Crystal record: Mg2CdZnS4 (R3m)

The starting structure is that of CdS (F-43m), with 1/2 of the Cd replaced by Mg and 1/4 of the Cd replaced by Zn in one ordered arrangement.

Structure relaxed by HSE06 in our DFT code. Also run on that structure: mBJ (VASP). Relaxed separately: r2SCAN (our DFT code) and the machine-learned potential SevenNet-l3i5.

Computing times, on virtual CPUs of a shared AMD EPYC server
Method | k-points | One run
HSE06 (our DFT code) | 4×4×4 | 57 s on 2 CPUs
r2SCAN (our DFT code) | 7×7×7 | 74 s on 1 CPU
mBJ (VASP) | 7×7×7 | not given
MS0 (VASP) | 7×7×7 | not given
B1WC (VASP) | 4×4×4 | not given
SevenNet-l3i5 | n/a | under 1 s on 1 CPU
One run is the wall time to compute the 8-atom cell from scratch, at fixed geometry with those k-points, plus any analysis of its bands, orbitals and charges, which differs between methods. Semilocal runs correct the energies, forces and stresses of HSE06 (our DFT code) for a coarse k-mesh, and a single run's time leaves them out.

The formation energy's elemental references include the S8 molecule. The HSE06 k-mesh is coarse, which can put its gap about 0.05 eV off.

data_Mg2CdZnS4
_symmetry_space_group_name_H-M 'R3m'
_symmetry_Int_Tables_number 160
_cell_length_a 3.999
_cell_length_b 3.999
_cell_length_c 39.292
_cell_angle_alpha 90
_cell_angle_beta 90
_cell_angle_gamma 120
loop_
_atom_site_label
_atom_site_fract_x
_atom_site_fract_y
_atom_site_fract_z
Mg1 0 0 0.9969
Mg2 0 0 0.5026
S1 0 0 0.8154
S2 0 0 0.0591
S3 0 0 0.3099
S4 0 0 0.5651
Zn1 0 0 0.2501
Cd1 0 0 0.7508

Mg has 4 S at 2.44 to 2.45 Å; Zn has 4 S at 2.35 to 2.42 Å; Cd has 4 S at 2.51 to 2.54 Å.

Property | HSE06 | r2SCAN | SevenNet-l3i5 | mBJ
Band gap (eV) | 3.04 | 2.49 | n/a | 3.39
Formation energy (eV/atom) | −1.210 | −1.269 | −1.056 | n/a
Volume per atom (Å³) | 22.68 | 22.54 | 23.10 | n/a
Bulk modulus (GPa) | n/a | n/a | 57 | n/a
Harmonic-mean electron mass (m_e) | n/a | 0.221 | n/a | 0.300
Harmonic-mean hole mass (m_e) | n/a | 0.62 | n/a | 0.79

In HSE06 the gap is direct.

At 0 K, HSE06 finds no imaginary vibration at the zone centre.